LuRuSn (P4/nmm)

This crystal was modelled from LaRuSn (P4/nmm) by replacing La by Lu.

The geometry is from r2SCAN (our DFT code, 500 eV cutoff) under symmetry constraints. Values from the hybrid HSE06 (our DFT code) follow a separate relaxation.

Computing times, on virtual CPUs of a shared AMD EPYC server
Method | k-points | One run
r2SCAN (our DFT code) | 9×9×6 | 65 s on 1 CPU
LAK (VASP) | 9×9×6 | not given
HSE06 (our DFT code) | 7×7×5 | 60 s on 6 CPUs
HSE12s (our DFT code) | 7×7×5 | 71 s on 6 CPUs
PBEsol+DMFT (w2dynamics) | 8×8×6 | not given
One run is the wall time to compute the 6-atom cell from scratch, at fixed geometry with those k-points, plus any analysis of its bands, orbitals and charges, which differs between methods. DMFT's k-points and times are for primitive cells, which can have fewer atoms, and one run covers its bands and all the iterations of its loop.

The plasma energy is the unscreened one, from the bands' slopes on the Fermi surface, which was sampled on a fine grid of its own, and not on the k-mesh. It is not the plasmon's energy, which is shifted by transitions between bands. Among metals that have been measured, Drude fits to optical data mostly come within 10% of such values for simple and noble metals. They are up to about 40% lower for transition metals and their compounds, and lower still for strongly correlated ones. The mean over directions is a root mean square. The resistivity is only the part that phonons cause in a perfect, ordered crystal, by the Boltzmann equation with harmonic phonons and no thermal expansion. In tests, half of 74 compounds measured 1.1 to 2 times r2SCAN's value, or 1.2 to 2.1 times PBEsol's, in part from their defects. A quarter measured more, carbides often several times as much, and a few about a third less than was computed. The mean over directions is the inverse of the mean conductivity, and is near a polycrystal's value. HSE06 tends to make a metal's bands too wide and its moments too large, so a GGA is often nearer to measurement.

Tetragonal, P4/nmm (No. 129, origin choice 1), with a = 4.466 Å, c = 6.555 Å
Ru 2a (0, 0, 0)
Sn 2c (0, 1/2, 0.234)
Lu 2c (1/2, 0, 0.277)

Method | Formation energy (eV/atom) | Volume per atom (Å³) | Resistivity from phonons at 300 K (mean over directions), in μΩ cm | Drude plasma energy (mean over directions), in eV
r2SCAN | −0.600 | 21.79 | 32.6 | 3.52
HSE06 | −0.683 | 21.89 | n/a | n/a

It has no band gap in r2SCAN, and the states at the Fermi level are mainly Lu d and Ru d. It has none in HSE06 or HSE12s either. Local-orbital rev-vdW-DF2 in the program CP2K disagrees on the formation energy, giving −0.422 eV/atom. Dynamical mean-field theory (PBEsol+DMFT in w2dynamics; U = 4.7 eV and J = 0.62 eV on Ru d; no 4f states) describes the paramagnet at 600 K. Such results depend on U and J. The paramagnet is a Fermi liquid. It has a mass enhancement of 1.1 and no large unscreened d moment.

At 0 K, r2SCAN finds no imaginary vibration in a supercell of 108 atoms.